Relaxed structures: Al3NP2

In Al3NP2, one Al atom in 27 (next to 2 N) was replaced by Zn or Pb. All runs used one cell of 54 atoms, in which the atoms and the lattice relaxed.

Al3NP2 (Imm2), relaxed in r2SCAN+SOC:
{"group": "Imm2", "cell": {"a": 3.595, "b": 10.92, "c": 5.047}, "sites": [["Al", "2a", 0, 0, 0.9411], ["Al", "4d", 0, 0.3565, 0.0339], ["N", "2b", 0, 0.5, 0.2491], ["P", "4d", 0, 0.163, 0.246]]}

Zn substituting for Al (next to 2 N) in Al3NP2 (Imm2), 1 in 27, relaxed in r2SCAN:
{"group": "Imm2", "cell": {"a": 10.698, "b": 10.921, "c": 15.28}, "sites": [["Al", "2a", 0, 0, 0.3133], ["Al", "2a", 0, 0, 0.6487], ["Al", "4c", 0.1631, 0.5, 0.4794], ["Al", "4c", 0.1662, 0.5, 0.1471], ["Al", "4c", 0.1679, 0.5, 0.814], ["Al", "4d", 0, 0.3553, 0.6806], ["Al", "4d", 0, 0.356, 0.0123], ["Al", "4d", 0, 0.3568, 0.3438], ["Al", "8e", 0.1649, 0.1431, 0.1771], ["Al", "8e", 0.1663, 0.1437, 0.5124], ["Al", "8e", 0.1699, 0.1418, 0.8467], ["N", "2b", 0, 0.5, 0.0828], ["N", "2b", 0, 0.5, 0.4152], ["N", "2b", 0, 0.5, 0.7506], ["N", "4c", 0.1659, 0, 0.5834], ["N", "4c", 0.166, 0, 0.2491], ["N", "4c", 0.185, 0, 0.9129], ["P", "4d", 0, 0.162, 0.751], ["P", "4d", 0, 0.1635, 0.4146], ["P", "4d", 0, 0.1635, 0.08], ["P", "8e", 0.1653, 0.3372, 0.5821], ["P", "8e", 0.1667, 0.3353, 0.2467], ["P", "8e", 0.1672, 0.3369, 0.915], ["Zn", "2a", 0, 0, 0.9825]]}

Zn substituting for Al (next to 2 N) in Al3NP2 (Imm2), 1 in 27, relaxed in PBEsol:
{"group": "Imm2", "cell": {"a": 10.665, "b": 10.922, "c": 15.251}, "sites": [["Al", "2a", 0, 0, 0.313], ["Al", "2a", 0, 0, 0.6482], ["Al", "4c", 0.1633, 0.5, 0.4794], ["Al", "4c", 0.1664, 0.5, 0.1469], ["Al", "4c", 0.1679, 0.5, 0.8136], ["Al", "4d", 0, 0.3555, 0.6809], ["Al", "4d", 0, 0.356, 0.0129], ["Al", "4d", 0, 0.357, 0.3439], ["Al", "8e", 0.1645, 0.1428, 0.1771], ["Al", "8e", 0.1664, 0.1435, 0.5126], ["Al", "8e", 0.1694, 0.1419, 0.847], ["N", "2b", 0, 0.5, 0.0835], ["N", "2b", 0, 0.5, 0.4157], ["N", "2b", 0, 0.5, 0.7512], ["N", "4c", 0.1659, 0, 0.5839], ["N", "4c", 0.166, 0, 0.2496], ["N", "4c", 0.1831, 0, 0.9138], ["P", "4d", 0, 0.1621, 0.7506], ["P", "4d", 0, 0.1623, 0.079], ["P", "4d", 0, 0.1636, 0.4143], ["P", "8e", 0.1653, 0.3372, 0.5819], ["P", "8e", 0.167, 0.3351, 0.2465], ["P", "8e", 0.167, 0.3369, 0.9148], ["Zn", "2a", 0, 0, 0.9806]]}

Zn substituting for Al (next to 2 N) in Al3NP2 (Imm2), 1 in 27, relaxed in r2SCAN+SOC:
{"group": "Imm2", "cell": {"a": 10.696, "b": 10.92, "c": 15.283}, "sites": [["Al", "2a", 0, 0, 0.3133], ["Al", "2a", 0, 0, 0.6487], ["Al", "4c", 0.163, 0.5, 0.4794], ["Al", "4c", 0.1662, 0.5, 0.1471], ["Al", "4c", 0.1679, 0.5, 0.8141], ["Al", "4d", 0, 0.3553, 0.6807], ["Al", "4d", 0, 0.3559, 0.0124], ["Al", "4d", 0, 0.3568, 0.3438], ["Al", "8e", 0.165, 0.1431, 0.177], ["Al", "8e", 0.1663, 0.1437, 0.5124], ["Al", "8e", 0.1699, 0.1418, 0.8467], ["N", "2b", 0, 0.5, 0.0827], ["N", "2b", 0, 0.5, 0.4152], ["N", "2b", 0, 0.5, 0.7507], ["N", "4c", 0.1658, 0, 0.5834], ["N", "4c", 0.1661, 0, 0.2491], ["N", "4c", 0.185, 0, 0.9129], ["P", "4d", 0, 0.162, 0.751], ["P", "4d", 0, 0.1634, 0.08], ["P", "4d", 0, 0.1635, 0.4146], ["P", "8e", 0.1652, 0.3372, 0.5822], ["P", "8e", 0.1667, 0.3353, 0.2467], ["P", "8e", 0.1672, 0.3368, 0.9151], ["Zn", "2a", 0, 0, 0.9824]]}

Pb substituting for Al (next to 2 N) in Al3NP2 (Imm2), 1 in 27, relaxed in r2SCAN:
{"group": "Imm2", "cell": {"a": 10.921, "b": 10.944, "c": 15.222}, "sites": [["Al", "2a", 0, 0, 0.3509], ["Al", "2a", 0, 0, 0.686], ["Al", "4c", 0.1434, 0.5, 0.4903], ["Al", "4c", 0.1435, 0.5, 0.159], ["Al", "4c", 0.1454, 0.5, 0.818], ["Al", "4d", 0, 0.3331, 0.3561], ["Al", "4d", 0, 0.3344, 0.6834], ["Al", "4d", 0, 0.3461, 0.0208], ["Al", "8e", 0.1418, 0.1717, 0.8209], ["Al", "8e", 0.1427, 0.1764, 0.1578], ["Al", "8e", 0.1444, 0.1649, 0.4881], ["N", "2b", 0, 0.5, 0.0866], ["N", "2b", 0, 0.5, 0.4198], ["N", "2b", 0, 0.5, 0.7471], ["N", "4d", 0, 0.1648, 0.4172], ["N", "4d", 0, 0.1689, 0.7487], ["N", "4d", 0, 0.206, 0.0935], ["P", "4c", 0.1601, 0, 0.2458], ["P", "4c", 0.1644, 0, 0.5851], ["P", "4c", 0.1731, 0, 0.907], ["P", "8e", 0.1618, 0.3367, 0.9163], ["P", "8e", 0.1639, 0.3357, 0.2557], ["P", "8e", 0.1653, 0.3317, 0.583], ["Pb", "2a", 0, 0, 0.0223]]}

Pb substituting for Al (next to 2 N) in Al3NP2 (Imm2), 1 in 27, relaxed in PBEsol:
{"group": "Imm2", "cell": {"a": 10.922, "b": 10.935, "c": 15.157}, "sites": [["Al", "2a", 0, 0, 0.3516], ["Al", "2a", 0, 0, 0.6869], ["Al", "4c", 0.1431, 0.5, 0.1594], ["Al", "4c", 0.1436, 0.5, 0.4903], ["Al", "4c", 0.1455, 0.5, 0.8169], ["Al", "4d", 0, 0.333, 0.3575], ["Al", "4d", 0, 0.3343, 0.6836], ["Al", "4d", 0, 0.3467, 0.0205], ["Al", "8e", 0.1414, 0.172, 0.8208], ["Al", "8e", 0.1424, 0.1765, 0.1577], ["Al", "8e", 0.1444, 0.1645, 0.4879], ["N", "2b", 0, 0.5, 0.0864], ["N", "2b", 0, 0.5, 0.4196], ["N", "2b", 0, 0.5, 0.746], ["N", "4d", 0, 0.1643, 0.4168], ["N", "4d", 0, 0.169, 0.7478], ["N", "4d", 0, 0.2056, 0.0925], ["P", "4c", 0.1596, 0, 0.2456], ["P", "4c", 0.1647, 0, 0.5856], ["P", "4c", 0.1726, 0, 0.9071], ["P", "8e", 0.1619, 0.3373, 0.9162], ["P", "8e", 0.1637, 0.3357, 0.2566], ["P", "8e", 0.1655, 0.3314, 0.5831], ["Pb", "2a", 0, 0, 0.0232]]}

Pb substituting for Al (next to 2 N) in Al3NP2 (Imm2), 1 in 27, relaxed in r2SCAN+SOC:
{"group": "Imm2", "cell": {"a": 10.919, "b": 10.944, "c": 15.22}, "sites": [["Al", "2a", 0, 0, 0.351], ["Al", "2a", 0, 0, 0.686], ["Al", "4c", 0.1434, 0.5, 0.4904], ["Al", "4c", 0.1435, 0.5, 0.1591], ["Al", "4c", 0.1454, 0.5, 0.818], ["Al", "4d", 0, 0.333, 0.3562], ["Al", "4d", 0, 0.3344, 0.6834], ["Al", "4d", 0, 0.3462, 0.0208], ["Al", "8e", 0.1418, 0.1718, 0.8209], ["Al", "8e", 0.1426, 0.1762, 0.1577], ["Al", "8e", 0.1445, 0.1649, 0.4881], ["N", "2b", 0, 0.5, 0.0866], ["N", "2b", 0, 0.5, 0.4198], ["N", "2b", 0, 0.5, 0.7471], ["N", "4d", 0, 0.1648, 0.4173], ["N", "4d", 0, 0.169, 0.7487], ["N", "4d", 0, 0.2064, 0.0935], ["P", "4c", 0.1601, 0, 0.2459], ["P", "4c", 0.1644, 0, 0.5851], ["P", "4c", 0.1728, 0, 0.9071], ["P", "8e", 0.1618, 0.3367, 0.9163], ["P", "8e", 0.1639, 0.3357, 0.2557], ["P", "8e", 0.1653, 0.3317, 0.583], ["Pb", "2a", 0, 0, 0.0217]]}

Pb substituting for Al (next to 2 N) in Al3NP2 (Imm2), 1 in 27, relaxed in HSE06:
{"group": "Imm2", "cell": {"a": 10.91, "b": 10.927, "c": 15.194}, "sites": [["Al", "2a", 0, 0, 0.3512], ["Al", "2a", 0, 0, 0.6863], ["Al", "4c", 0.1432, 0.5, 0.4904], ["Al", "4c", 0.1432, 0.5, 0.159], ["Al", "4c", 0.1453, 0.5, 0.8176], ["Al", "4d", 0, 0.3331, 0.3566], ["Al", "4d", 0, 0.3343, 0.6836], ["Al", "4d", 0, 0.3462, 0.0208], ["Al", "8e", 0.1416, 0.1717, 0.8209], ["Al", "8e", 0.1424, 0.1764, 0.1576], ["Al", "8e", 0.1443, 0.1648, 0.4879], ["N", "2b", 0, 0.5, 0.0866], ["N", "2b", 0, 0.5, 0.4198], ["N", "2b", 0, 0.5, 0.7469], ["N", "4d", 0, 0.1647, 0.4171], ["N", "4d", 0, 0.1688, 0.7486], ["N", "4d", 0, 0.2051, 0.0926], ["P", "4c", 0.1599, 0, 0.2458], ["P", "4c", 0.1644, 0, 0.5852], ["P", "4c", 0.1726, 0, 0.9076], ["P", "8e", 0.1619, 0.3368, 0.9163], ["P", "8e", 0.1639, 0.3357, 0.2559], ["P", "8e", 0.1653, 0.3315, 0.5832], ["Pb", "2a", 0, 0, 0.0225]]}
